LaCoIn6 (P4/mmm)

LaCoIn6 was modelled from LaCoGa6 (P4/mmm) by replacing Ga by In.

Method
Structure relaxed by r2SCAN in our DFT code. Relaxed separately: the hybrid HSE06 (our DFT code) and PBEsol (our DFT code).

Computing times, on virtual CPUs of a shared AMD EPYC server
Method | k-points | One run
r2SCAN (our DFT code) | 7×7×4 | 46 s on 1 CPU
r2SCAN (VASP) | 7×7×4 | not given
PBEsol (our DFT code) | 7×7×4 | 31 s on 1 CPU
r2SCAN+SOC (VASP) | 7×7×4 | not given
r2SCAN (our DFT code, second run) | 7×7×4 | 92 s on 2 CPUs
HSE03 (our DFT code) | 6×6×3 | 30 s on 4 CPUs
HSE06 (our DFT code) | 6×6×3 | 46 s on 4 CPUs
One run is the wall time to compute the 8-atom cell from scratch, at fixed geometry with those k-points, plus any analysis of its bands, orbitals and charges, which differs between methods.

A machine-learned potential finds that this structure, once disturbed, distorts and gains at least 34 meV per atom. The properties listed below are for a state with no moment on Co. HSE06 tends to make a metal's bands too wide and its moments too large, so a GGA is often nearer to measurement. The density of states is a broadened average over interpolated bands, and can be 20% or more from the value at the Fermi level itself.

Properties
Property | Method and value
Formation energy (eV/atom) | r2SCAN gives −0.229, HSE06 gives −0.161, PBEsol gives −0.186
Volume per atom (Å³) | r2SCAN gives 24.20, HSE06 gives 24.11, PBEsol gives 23.54
Bulk modulus (GPa) | r2SCAN gives 67, HSE06 gives 66, PBEsol gives 69
Density of states at E_F (states/eV per atom) | r2SCAN gives 0.41, HSE06 gives 0.32, PBEsol gives 0.44

It has no band gap in r2SCAN, and the states at the Fermi level are mainly In p and Co d. It has none in HSE03 or HSE06 either.

Stability
At 0 K, PBEsol finds no imaginary vibration at the zone centre, though the machine-learned potential PET-OMat-S finds a vibration that is very soft or unstable.

Structure
The crystal is tetragonal (P4/mmm). Its primitive cell in JSON:
{"lattice_angstrom": [[4.5205, 0.0, 0.0], [0.0, 4.5205, 0.0], [0.0, 0.0, 9.4731]], "species": ["Co", "In", "In", "In", "In", "In", "In", "La"], "fractional": [[0.0, 0.0, 0.5], [0.5, 0.5, 0.1438], [0.5, 0.5, 0.8562], [0.0, 0.5, 0.3449], [0.0, 0.5, 0.6551], [0.5, 0.0, 0.3449], [0.5, 0.0, 0.6551], [0.0, 0.0, 0.0]]}